Relaxed structures: InGa7N7As

One point defect at a time was put into InGa7N7As: N vacancy (site 3 of 7); N vacancy (site 5 of 7); N vacancy (site 6 of 7). The perfect cell has 32 atoms. Its lattice was held, and the atoms relaxed.

InGa7N7As (Pm), relaxed in r2SCAN:
{"group": "Pm", "cell": {"a": 5.398, "b": 3.265, "c": 11.778, "beta": 91.3}, "sites": [["As", "1a", 0.3646, 0, 0.0574], ["Ga", "1a", 0.0022, 0, 0.5848], ["Ga", "1a", 0.4977, 0, 0.435], ["Ga", "1a", 0.5282, 0, 0.8757], ["Ga", "1a", 0.9398, 0, 0.0836], ["Ga", "1b", 0.0143, 0.5, 0.8244], ["Ga", "1b", 0.5061, 0.5, 0.6577], ["Ga", "1b", 0.9965, 0.5, 0.3464], ["In", "1b", 0.5054, 0.5, 0.2031], ["N", "1a", 0.3744, 0, 0.587], ["N", "1a", 0.8675, 0, 0.4235], ["N", "1a", 0.8845, 0, 0.9015], ["N", "1b", 0.3596, 0.5, 0.3665], ["N", "1b", 0.3836, 0.5, 0.8105], ["N", "1b", 0.8791, 0.5, 0.6625], ["N", "1b", 0.8964, 0.5, 0.1803]]}

InGa7N7As (Pm), relaxed in PBEsol:
{"group": "Pm", "cell": {"a": 5.395, "b": 3.258, "c": 11.774, "beta": 91.34}, "sites": [["As", "1b", 0.3624, 0.5, 0.0567], ["Ga", "1a", 0.0155, 0, 0.8247], ["Ga", "1a", 0.5073, 0, 0.6575], ["Ga", "1a", 0.996, 0, 0.3464], ["Ga", "1b", 0.0029, 0.5, 0.5849], ["Ga", "1b", 0.4984, 0.5, 0.4349], ["Ga", "1b", 0.53, 0.5, 0.8751], ["Ga", "1b", 0.9355, 0.5, 0.0834], ["In", "1a", 0.505, 0, 0.2035], ["N", "1a", 0.3592, 0, 0.3666], ["N", "1a", 0.3841, 0, 0.8105], ["N", "1a", 0.8798, 0, 0.663], ["N", "1a", 0.8959, 0, 0.1803], ["N", "1b", 0.3746, 0.5, 0.587], ["N", "1b", 0.8676, 0.5, 0.4237], ["N", "1b", 0.8858, 0.5, 0.9021]]}

A neutral N vacancy (site 3 of 7) in InGa7N7As (Pm), 32-atom cell, relaxed in r2SCAN:
31
Lattice="-5.3975 3.265 0.0617 5.3975 3.265 -0.0617 0.1325 3.265 -11.7774" pbc="T T T"
As 2.048 6.247 -11.058
As -3.349 6.813 -10.997
Ga 5.094 6.505 -10.853
Ga -0.303 6.555 -10.791
N -0.641 4.898 -9.741
N -0.559 8.163 -9.625
In -2.741 4.898 -9.47
In 2.678 4.898 -8.794
Ga 0.068 4.898 -7.861
Ga 0.111 8.163 -7.704
N -3.329 4.898 -7.451
N -0.512 3.306 -6.793
N -0.512 6.489 -6.793
Ga -2.51 6.479 -6.678
Ga 2.887 6.581 -6.74
Ga 0.145 3.28 -4.913
N 2.154 3.28 -4.939
Ga 0.145 6.515 -4.913
N 2.154 6.515 -4.939
Ga 2.84 4.898 -4.077
N -0.55 1.633 -3.992
Ga -2.57 4.898 -4.021
N -0.561 4.898 -3.976
N 2.09 4.898 -2.255
N -3.31 4.898 -2.227
Ga 0.086 1.633 -2.08
Ga 0.081 4.898 -2.07
Ga 2.824 3.264 -1.474
Ga -2.573 3.266 -1.412
N -0.644 3.269 -1.159
N 4.754 3.262 -1.22

A neutral N vacancy (site 3 of 7) in InGa7N7As (Pm), 32-atom cell, relaxed in PBEsol:
31
Lattice="-5.3943 3.2583 0.0637 5.3943 3.2583 -0.0637 0.1368 3.2583 -11.7728" pbc="T T T"
As 2.046 6.221 -11.062
As -3.348 6.812 -10.998
Ga 5.08 6.489 -10.855
Ga -0.314 6.544 -10.791
N -0.635 4.887 -9.736
N -0.558 8.146 -9.623
In -2.738 4.887 -9.469
In 2.686 4.887 -8.799
Ga 0.073 4.887 -7.857
Ga 0.112 8.146 -7.703
N -3.326 4.887 -7.45
N -0.513 3.298 -6.791
N -0.513 6.477 -6.791
Ga -2.507 6.469 -6.671
Ga 2.887 6.564 -6.735
Ga 0.146 3.273 -4.909
N 2.151 3.273 -4.937
Ga 0.146 6.502 -4.909
N 2.151 6.501 -4.937
Ga 2.844 4.887 -4.076
N -0.547 1.629 -3.984
Ga -2.563 4.887 -4.02
N -0.559 4.887 -3.969
N 2.09 4.887 -2.255
N -3.305 4.887 -2.223
Ga 0.093 1.629 -2.074
Ga 0.088 4.887 -2.065
Ga 2.832 3.258 -1.479
Ga -2.563 3.258 -1.416
N -0.635 3.262 -1.15
N 4.76 3.255 -1.214

A neutral N vacancy (site 5 of 7) in InGa7N7As (Pm), 32-atom cell, relaxed in r2SCAN:
31
Lattice="-5.3975 3.265 0.0617 5.3975 3.265 -0.0617 0.1325 3.265 -11.7774" pbc="T T T"
As -3.31 6.53 -11.11
As 2.144 6.53 -11.094
Ga -0.219 3.265 -10.787
Ga -0.176 6.53 -10.796
N -0.452 4.906 -9.653
N -0.452 8.154 -9.653
In 2.832 4.847 -9.359
In -2.565 4.948 -9.297
Ga 0.054 4.896 -7.677
Ga 0.054 8.164 -7.677
N -3.392 4.941 -7.368
N 2.005 4.854 -7.43
N -0.691 3.265 -6.811
N -0.64 6.53 -6.771
Ga 2.719 6.53 -6.693
Ga -2.663 6.53 -6.351
Ga 0.024 3.265 -4.904
Ga 0.078 6.53 -4.898
N 2.072 6.53 -4.89
Ga 2.781 4.855 -4.157
Ga -2.617 4.94 -4.095
N -0.595 1.628 -3.97
N -0.595 4.902 -3.97
N 2.112 4.877 -2.312
N -3.286 4.918 -2.25
Ga 0.116 1.637 -2.087
Ga 0.116 4.893 -2.087
Ga -2.508 3.265 -1.508
Ga 2.888 3.265 -1.525
N -0.596 3.265 -1.151
N 4.804 3.265 -1.222

A neutral N vacancy (site 5 of 7) in InGa7N7As (Pm), 32-atom cell, relaxed in PBEsol:
31
Lattice="-5.3943 3.2583 0.0637 5.3943 3.2583 -0.0637 0.1368 3.2583 -11.7728" pbc="T T T"
As -3.308 6.517 -11.115
As 2.132 6.517 -11.105
Ga -0.235 3.258 -10.786
Ga -0.202 6.517 -10.799
N -0.45 4.895 -9.65
N -0.45 8.138 -9.65
In 2.835 4.84 -9.343
In -2.56 4.935 -9.279
Ga 0.054 4.887 -7.671
Ga 0.054 8.146 -7.671
N 2.003 4.844 -7.421
N -3.391 4.931 -7.357
N -0.685 3.258 -6.805
N -0.641 6.517 -6.766
Ga 2.725 6.517 -6.687
Ga -2.657 6.517 -6.346
Ga 0.036 3.258 -4.9
Ga 0.085 6.517 -4.893
N 2.075 6.517 -4.885
Ga 2.782 4.833 -4.164
Ga -2.612 4.942 -4.1
N -0.591 1.624 -3.962
N -0.591 4.893 -3.962
N 2.112 4.866 -2.313
N -3.282 4.909 -2.249
Ga 0.122 1.633 -2.084
Ga 0.122 4.883 -2.084
Ga -2.496 3.258 -1.529
Ga 2.9 3.258 -1.541
N 4.811 3.258 -1.213
N -0.591 3.258 -1.145

A neutral N vacancy (site 6 of 7) in InGa7N7As (Pm), 32-atom cell, relaxed in r2SCAN:
31
Lattice="-5.3975 3.265 0.0617 5.3975 3.265 -0.0617 0.1325 3.265 -11.7774" pbc="T T T"
As 1.936 6.53 -11.05
Ga -0.323 6.53 -10.51
Ga 0.122 3.265 -10.12
In 2.683 4.659 -9.566
In -2.715 5.136 -9.504
N -0.524 4.913 -9.387
N -0.524 8.147 -9.387
Ga 0.12 4.923 -7.544
N 2.096 4.901 -7.484
Ga 0.12 8.137 -7.544
N -3.302 4.894 -7.422
N -0.552 3.265 -6.698
N -0.57 6.53 -6.666
Ga 2.851 6.53 -6.727
Ga -2.571 6.53 -6.622
Ga 0.192 3.265 -4.89
N 2.195 3.265 -4.851
Ga 0.223 6.53 -4.87
N 2.224 6.53 -4.871
Ga 2.942 4.891 -4.063
N -0.46 1.621 -4.002
Ga -2.455 4.904 -4.002
N -0.46 4.909 -4.002
Ga 0.281 1.749 -2.186
Ga 0.281 4.781 -2.186
N -3.142 4.912 -2.177
N 2.255 4.883 -2.239
Ga -2.396 3.265 -1.465
N -0.535 3.265 -1.395
Ga 2.853 3.265 -1.362
As -0.254 6.53 -0.723

A neutral N vacancy (site 6 of 7) in InGa7N7As (Pm), 32-atom cell, relaxed in PBEsol:
31
Lattice="-5.3943 3.2583 0.0637 5.3943 3.2583 -0.0637 0.1368 3.2583 -11.7728" pbc="T T T"
As 2.067 6.517 -11.044
Ga -0.225 6.517 -10.704
Ga 0.104 3.258 -10.12
In 2.71 4.627 -9.564
N -0.496 4.958 -9.456
In -2.684 5.148 -9.501
N -0.496 8.075 -9.456
Ga 0.125 4.932 -7.583
Ga 0.125 8.101 -7.583
N 2.097 4.892 -7.497
N -3.297 4.882 -7.433
N -0.551 3.258 -6.736
N -0.57 6.517 -6.654
Ga 2.847 6.517 -6.734
Ga -2.573 6.517 -6.625
Ga 0.189 3.258 -4.909
N 2.187 3.258 -4.859
N 2.204 6.517 -4.876
Ga 0.206 6.517 -4.84
Ga 2.919 4.888 -4.053
N -0.477 1.645 -3.966
Ga -2.476 4.886 -3.989
N -0.477 4.871 -3.966
N -3.157 4.92 -2.173
N 2.237 4.855 -2.236
Ga 0.258 1.802 -2.144
Ga 0.258 4.715 -2.144
Ga 2.91 3.258 -1.388
Ga -2.526 3.258 -1.338
N -0.608 3.258 -1.152
As -0.177 6.517 -0.727
